Tetragonal NdCo2Pb2 from first principles

The starting structure is that of SrPd2Sb2 (P4/nmm), with Sr replaced by Nd, Pd replaced by Co, and Sb replaced by Pb.

VASP relaxed the atoms and the lattice in PBE, with PBE PAW potentials (Co, Nd_3, Pb_d), a 520 eV cutoff, Gaussian smearing of 0.1 eV and 6×6×2 k-points along the computed cell's own vectors. The spins are collinear and spin–orbit coupling is left out, so no moment has an orbital part. An atom's moment is the part within a sphere round it, so the atoms' moments needn't add up to the cell's. In a test, such moments on V to Ni lay typically 0.2 to 0.4 μB from measured ordered moments. In a test, a search of spin orders like the one below ended with antiparallel spins for three in four known antiferromagnets, and with parallel ones for seven in eight ferromagnets.

Computing times, on virtual CPUs of a shared Intel Xeon server
Method | k-points | Work | Runs | Total CPU time
PBE (VASP) | 6×6×2 | 1 cell of 20 atoms, relaxed | 8 | 7.2 h
A total includes any relaxation, mostly from another method's geometry, and further runs for band edges, spin states, other properties or references, whose cells and meshes can differ.

A machine-learned potential finds that the relaxed structure, once disturbed, distorts and gains about 27 meV per atom or more. The 4f electrons of Nd are frozen in the core, as in Nd³⁺, so no computed moment includes theirs. By Hund's rules the free ion has 3.27 μB, from spin and orbit together, and a crystal's field can lower that. The PBE formation energy is against the pure elements, each relaxed by the same method, and has no fitted corrections. In a test on known compounds, such values lay typically 0.05 eV per atom from measured enthalpies, and over 0.18 in one case of ten.

The crystal is tetragonal (P4/nmm). Its 20-atom cell in POSCAR format:
NdCo2Pb2
1.0
4.631 0 0
0 4.631 0
0 0 20.0532
Co Nd Pb
8 4 8
Direct
0 0 0
0.5 0.5 0
0.5 0 0.1888
0 0.5 0.3112
0 0 0.5
0.5 0.5 0.5
0.5 0 0.6888
0 0.5 0.8112
0.5 0 0.3846
0 0.5 0.1154
0.5 0 0.8846
0 0.5 0.6154
0 0 0.25
0.5 0.5 0.25
0.5 0 0.0628
0 0.5 0.4372
0 0 0.75
0.5 0.5 0.75
0.5 0 0.5628
0 0.5 0.9372

Spin moments in μB, without the 4f electrons of Nd, in the same order of atoms:
PBE: 0.97 0.97 −0.15 0.15 −0.97 −0.97 0.15 −0.15 0.01 −0.01 −0.01 0.01 0.00 0.00 −0.01 0.01 0.00 0.00 0.01 −0.01

Net spin moment of the 20-atom cell, without the 4f electrons of Nd: PBE gives 0.00 μB
Formation energy: PBE gives 0.046 eV/atom
Volume: PBE gives 21.50 Å³ per atom

In PBE the state given has antiparallel spins that cancel, and no gap or one of under 0.1 eV. Its spins started with sizes of 2.5 μB on some of the Co. The cell was doubled to hold this order. The crystal was first relaxed from a start with parallel spins, and two other patterns of signs were then tried at that geometry. The lower lay 2 meV per atom of Co below the first state, so it was relaxed in its turn and is the one given. The first had parallel spins, with a net moment of 3.34 μB for this cell. So small a difference leaves the true order open. The relaxation kept the symmetry of the atoms and their starting spins. Any distortions of under 0.02 Å were then averaged out.

As the formation energy is positive, the crystal is unstable against its elements in this method.